Relaxed structures: ZrNb3C4

One point defect at a time was put into ZrNb3C4: Zr vacancy; Zr-on-Nb antisite (site 1 of 2). The perfect cell has 32 atoms. Its lattice was held, and the atoms relaxed.

ZrNb3C4 (R-3m), relaxed in BEEF-vdW (VASP):
{"group": "R-3m", "cell": {"a": 3.208, "c": 31.452}, "sites": [["C", "6c", 0, 0, 0.1258], ["C", "6c", 0, 0, 0.3778], ["Nb", "3b", 0, 0, 0.5], ["Nb", "6c", 0, 0, 0.2482], ["Zr", "3a", 0, 0, 0]]}

A neutral Zr vacancy in ZrNb3C4 (R-3m), 32-atom cell, relaxed in r2SCAN (VASP):
{"group": "R-3m", "cell": {"a": 6.411, "c": 31.428}, "sites": [["C", "6c", 0, 0, 0.1256], ["C", "6c", 0, 0, 0.3771], ["C", "18h", 0.0013, 0.5007, 0.126], ["C", "18h", 0.0064, 0.5032, 0.3797], ["Nb", "3b", 0, 0, 0.5], ["Nb", "6c", 0, 0, 0.247], ["Nb", "9d", 0, 0.5, 0.5], ["Nb", "18h", 0.0068, 0.5034, 0.75], ["Zr", "9e", 0, 0.5, 0]]}

A neutral Zr vacancy in ZrNb3C4 (R-3m), 32-atom cell, relaxed in PBEsol (VASP):
{"group": "R-3m", "cell": {"a": 6.362, "c": 31.202}, "sites": [["C", "6c", 0, 0, 0.1257], ["C", "6c", 0, 0, 0.3773], ["C", "18h", 0.0011, 0.5006, 0.1259], ["C", "18h", 0.005, 0.5025, 0.3794], ["Nb", "3b", 0, 0, 0.5], ["Nb", "6c", 0, 0, 0.2471], ["Nb", "9d", 0, 0.5, 0.5], ["Nb", "18h", 0.0057, 0.5028, 0.7502], ["Zr", "9e", 0, 0.5, 0]]}

A neutral Zr vacancy in ZrNb3C4 (R-3m), 32-atom cell, relaxed in BEEF-vdW (VASP):
{"group": "R-3m", "cell": {"a": 6.416, "c": 31.452}, "sites": [["C", "6c", 0, 0, 0.1257], ["C", "6c", 0, 0, 0.3772], ["C", "18h", 0.0011, 0.5005, 0.1259], ["C", "18h", 0.0047, 0.5024, 0.3794], ["Nb", "3b", 0, 0, 0.5], ["Nb", "6c", 0, 0, 0.247], ["Nb", "9d", 0, 0.5, 0.5], ["Nb", "18h", 0.0063, 0.5031, 0.7501], ["Zr", "9e", 0, 0.5, 0]]}

A neutral Zr-on-Nb antisite (site 1 of 2) in ZrNb3C4 (R-3m), 32-atom cell, relaxed in r2SCAN (VASP):
{"group": "R3m", "cell": {"a": 6.411, "c": 31.428}, "sites": [["C", "3a", 0, 0, 0.126], ["C", "3a", 0, 0, 0.3777], ["C", "3a", 0, 0, 0.622], ["C", "3a", 0, 0, 0.8743], ["C", "9b", 0.0006, 0.5003, 0.8744], ["C", "9b", 0.0055, 0.5027, 0.1266], ["C", "9b", 0.167, 0.334, 0.9553], ["C", "9b", 0.1698, 0.3396, 0.7104], ["Nb", "3a", 0, 0, 0.2481], ["Nb", "3a", 0, 0, 0.5007], ["Nb", "9b", 0.0005, 0.5002, 0.7517], ["Nb", "9b", 0.0005, 0.5003, 0.2481], ["Nb", "9b", 0.1676, 0.3351, 0.8339], ["Zr", "3a", 0, 0, 0.752], ["Zr", "3a", 0, 0, 0.9991], ["Zr", "9b", 0.0004, 0.5002, 0.9997]]}

A neutral Zr-on-Nb antisite (site 1 of 2) in ZrNb3C4 (R-3m), 32-atom cell, relaxed in PBEsol (VASP):
{"group": "R3m", "cell": {"a": 6.362, "c": 31.202}, "sites": [["C", "3a", 0, 0, 0.1257], ["C", "3a", 0, 0, 0.378], ["C", "3a", 0, 0, 0.6222], ["C", "3a", 0, 0, 0.874], ["C", "9b", 0.0006, 0.5003, 0.378], ["C", "9b", 0.0063, 0.5032, 0.6229], ["C", "9b", 0.1669, 0.3338, 0.4589], ["C", "9b", 0.1693, 0.3387, 0.2067], ["Nb", "3a", 0, 0, 0.4993], ["Nb", "3a", 0, 0, 0.7519], ["Nb", "9b", 0.0014, 0.5007, 0.4996], ["Nb", "9b", 0.1669, 0.3337, 0.0852], ["Nb", "9b", 0.1669, 0.3338, 0.5817], ["Zr", "3a", 0, 0, 0.0009], ["Zr", "3a", 0, 0, 0.2481], ["Zr", "9b", 0.1669, 0.3338, 0.3336]]}

A neutral Zr-on-Nb antisite (site 1 of 2) in ZrNb3C4 (R-3m), 32-atom cell, relaxed in BEEF-vdW (VASP):
{"group": "R3m", "cell": {"a": 6.416, "c": 31.452}, "sites": [["C", "3a", 0, 0, 0.126], ["C", "3a", 0, 0, 0.3777], ["C", "3a", 0, 0, 0.6221], ["C", "3a", 0, 0, 0.8743], ["C", "9b", 0.0005, 0.5003, 0.8744], ["C", "9b", 0.0053, 0.5026, 0.1266], ["C", "9b", 0.167, 0.3339, 0.9554], ["C", "9b", 0.1697, 0.3395, 0.7103], ["Nb", "3a", 0, 0, 0.2481], ["Nb", "3a", 0, 0, 0.5007], ["Nb", "9b", 0.0005, 0.5002, 0.7517], ["Nb", "9b", 0.0005, 0.5002, 0.2481], ["Nb", "9b", 0.1675, 0.335, 0.8338], ["Zr", "3a", 0, 0, 0.7519], ["Zr", "3a", 0, 0, 0.9992], ["Zr", "9b", 0.0004, 0.5002, 0.9998]]}
